Relaxed structures: Be2Zn3S3Se2

One point defect at a time was put into Be2Zn3S3Se2: Be vacancy (next to 3 S and 1 Se); S vacancy (next to 1 Be and 3 Zn); S vacancy (next to 3 Be and 1 Zn). The perfect cell has 40 atoms. Its lattice was held, and the atoms relaxed.

Be2Zn3S3Se2 (R3m), relaxed in r2SCAN:
{"group": "R3m", "cell": {"a": 3.747, "c": 46.123}, "sites": [["Be", "3a", 0, 0, 0.6012], ["Be", "3a", 0, 0, 0.9986], ["S", "3a", 0, 0, 0.0439], ["S", "3a", 0, 0, 0.2545], ["S", "3a", 0, 0, 0.8527], ["Se", "3a", 0, 0, 0.4478], ["Se", "3a", 0, 0, 0.6495], ["Zn", "3a", 0, 0, 0.204], ["Zn", "3a", 0, 0, 0.395], ["Zn", "3a", 0, 0, 0.8027]]}

Be2Zn3S3Se2 (R3m), relaxed in PBEsol:
{"group": "R3m", "cell": {"a": 3.723, "c": 45.846}, "sites": [["Be", "3a", 0, 0, 0.0015], ["Be", "3a", 0, 0, 0.399], ["S", "3a", 0, 0, 0.1472], ["S", "3a", 0, 0, 0.7453], ["S", "3a", 0, 0, 0.9562], ["Se", "3a", 0, 0, 0.3505], ["Se", "3a", 0, 0, 0.5523], ["Zn", "3a", 0, 0, 0.1972], ["Zn", "3a", 0, 0, 0.6051], ["Zn", "3a", 0, 0, 0.7958]]}

A neutral Be vacancy (next to 3 S and 1 Se) in Be2Zn3S3Se2 (R3m), 40-atom cell, spin-polarized, relaxed in r2SCAN:
{"group": "R3m", "cell": {"a": 7.493, "c": 46.123}, "sites": [["Be", "3a", 0, 0, 0.5016], ["Be", "9b", 0.0006, 0.5003, 0.5022], ["Be", "9b", 0.17, 0.34, 0.2322], ["S", "3a", 0, 0, 0.2451], ["S", "3a", 0, 0, 0.456], ["S", "3a", 0, 0, 0.6482], ["S", "9b", 0.0007, 0.5003, 0.6469], ["S", "9b", 0.001, 0.5005, 0.4563], ["S", "9b", 0.0292, 0.5146, 0.2457], ["Se", "3a", 0, 0, 0.0524], ["Se", "3a", 0, 0, 0.8507], ["Se", "9b", 0.0015, 0.5008, 0.0524], ["Se", "9b", 0.1667, 0.3334, 0.1836], ["Zn", "3a", 0, 0, 0.1057], ["Zn", "3a", 0, 0, 0.295], ["Zn", "3a", 0, 0, 0.6975], ["Zn", "9b", 0.0002, 0.5001, 0.1054], ["Zn", "9b", 0.0007, 0.5003, 0.6965], ["Zn", "9b", 0.0022, 0.5011, 0.295]]}

A neutral Be vacancy (next to 3 S and 1 Se) in Be2Zn3S3Se2 (R3m), 40-atom cell, spin-polarized, relaxed in PBEsol:
{"group": "R3m", "cell": {"a": 7.445, "c": 45.846}, "sites": [["Be", "3a", 0, 0, 0.9982], ["Be", "9b", 0.0076, 0.5038, 0.6009], ["Be", "9b", 0.1677, 0.3355, 0.3307], ["S", "3a", 0, 0, 0.0438], ["S", "3a", 0, 0, 0.2552], ["S", "3a", 0, 0, 0.8523], ["S", "9b", 0.1672, 0.3344, 0.1867], ["S", "9b", 0.1674, 0.3349, 0.3767], ["S", "9b", 0.1792, 0.3583, 0.5883], ["Se", "3a", 0, 0, 0.4472], ["Se", "3a", 0, 0, 0.6482], ["Se", "9b", 0.0001, 0.5, 0.6496], ["Se", "9b", 0.1674, 0.3347, 0.7809], ["Zn", "3a", 0, 0, 0.2052], ["Zn", "3a", 0, 0, 0.3938], ["Zn", "3a", 0, 0, 0.803], ["Zn", "9b", 0, 0.5, 0.3944], ["Zn", "9b", 0.1672, 0.3345, 0.1371], ["Zn", "9b", 0.1677, 0.3353, 0.5389]]}

A neutral S vacancy (next to 1 Be and 3 Zn) in Be2Zn3S3Se2 (R3m), 40-atom cell, relaxed in r2SCAN:
{"group": "R3m", "cell": {"a": 7.493, "c": 46.123}, "sites": [["Be", "3a", 0, 0, 0.0056], ["Be", "3a", 0, 0, 0.3985], ["Be", "9b", 0.0044, 0.5022, 0.9995], ["Be", "9b", 0.1673, 0.3346, 0.7318], ["S", "3a", 0, 0, 0.1487], ["S", "3a", 0, 0, 0.7446], ["S", "9b", 0.0013, 0.5007, 0.7452], ["S", "9b", 0.0056, 0.5028, 0.9549], ["S", "9b", 0.1669, 0.3338, 0.4803], ["Se", "3a", 0, 0, 0.3501], ["Se", "3a", 0, 0, 0.552], ["Se", "9b", 0.0047, 0.5024, 0.5532], ["Se", "9b", 0.1668, 0.3336, 0.6827], ["Zn", "3a", 0, 0, 0.1999], ["Zn", "3a", 0, 0, 0.6055], ["Zn", "3a", 0, 0, 0.7957], ["Zn", "9b", 0.0025, 0.5012, 0.7963], ["Zn", "9b", 0.0557, 0.5279, 0.6065], ["Zn", "9b", 0.1673, 0.3346, 0.5306]]}

A neutral S vacancy (next to 1 Be and 3 Zn) in Be2Zn3S3Se2 (R3m), 40-atom cell, relaxed in PBEsol:
{"group": "R3m", "cell": {"a": 7.445, "c": 45.846}, "sites": [["Be", "3a", 0, 0, 0.6013], ["Be", "3a", 0, 0, 0.9976], ["Be", "9b", 0.0024, 0.5012, 0.6017], ["Be", "9b", 0.168, 0.336, 0.3335], ["S", "3a", 0, 0, 0.2559], ["S", "3a", 0, 0, 0.8509], ["S", "9b", 0.001, 0.5005, 0.8531], ["S", "9b", 0.1674, 0.3349, 0.5882], ["S", "9b", 0.1694, 0.3388, 0.3783], ["Se", "3a", 0, 0, 0.448], ["Se", "3a", 0, 0, 0.6499], ["Se", "9b", 0.0012, 0.5006, 0.6509], ["Se", "9b", 0.1696, 0.3391, 0.7795], ["Zn", "3a", 0, 0, 0.2048], ["Zn", "3a", 0, 0, 0.3945], ["Zn", "3a", 0, 0, 0.7997], ["Zn", "9b", 0.002, 0.501, 0.8028], ["Zn", "9b", 0.1682, 0.3364, 0.5371], ["Zn", "9b", 0.1933, 0.3867, 0.7261]]}

A neutral S vacancy (next to 3 Be and 1 Zn) in Be2Zn3S3Se2 (R3m), 40-atom cell, relaxed in r2SCAN:
{"group": "R3m", "cell": {"a": 7.493, "c": 46.123}, "sites": [["Be", "3a", 0, 0, 0.0024], ["Be", "3a", 0, 0, 0.3989], ["Be", "9b", 0.1669, 0.3338, 0.3353], ["Be", "9b", 0.1846, 0.3692, 0.7332], ["S", "3a", 0, 0, 0.1484], ["S", "3a", 0, 0, 0.9574], ["S", "9b", 0.0024, 0.5012, 0.7469], ["S", "9b", 0.1678, 0.3356, 0.29], ["S", "9b", 0.1757, 0.3513, 0.4788], ["Se", "3a", 0, 0, 0.351], ["Se", "3a", 0, 0, 0.5503], ["Se", "9b", 0.0027, 0.5014, 0.5526], ["Se", "9b", 0.003, 0.5015, 0.3523], ["Zn", "3a", 0, 0, 0.1984], ["Zn", "3a", 0, 0, 0.6034], ["Zn", "3a", 0, 0, 0.7783], ["Zn", "9b", 0.0004, 0.5002, 0.6052], ["Zn", "9b", 0.1691, 0.3383, 0.5289], ["Zn", "9b", 0.1697, 0.3393, 0.1323]]}

A neutral S vacancy (next to 3 Be and 1 Zn) in Be2Zn3S3Se2 (R3m), 40-atom cell, relaxed in PBEsol:
{"group": "R3m", "cell": {"a": 7.445, "c": 45.846}, "sites": [["Be", "3a", 0, 0, 0.6008], ["Be", "3a", 0, 0, 0.9971], ["Be", "9b", 0.0005, 0.5003, 0.9979], ["Be", "9b", 0.0323, 0.5161, 0.5998], ["S", "3a", 0, 0, 0.0423], ["S", "3a", 0, 0, 0.8518], ["S", "9b", 0.0027, 0.5014, 0.0433], ["S", "9b", 0.0204, 0.5102, 0.8549], ["S", "9b", 0.1673, 0.3346, 0.5865], ["Se", "3a", 0, 0, 0.45], ["Se", "3a", 0, 0, 0.649], ["Se", "9b", 0.1682, 0.3363, 0.7807], ["Se", "9b", 0.1684, 0.3367, 0.981], ["Zn", "3a", 0, 0, 0.2217], ["Zn", "3a", 0, 0, 0.3968], ["Zn", "3a", 0, 0, 0.8017], ["Zn", "9b", 0.0058, 0.5029, 0.8047], ["Zn", "9b", 0.0061, 0.5031, 0.2013], ["Zn", "9b", 0.167, 0.334, 0.7279]]}
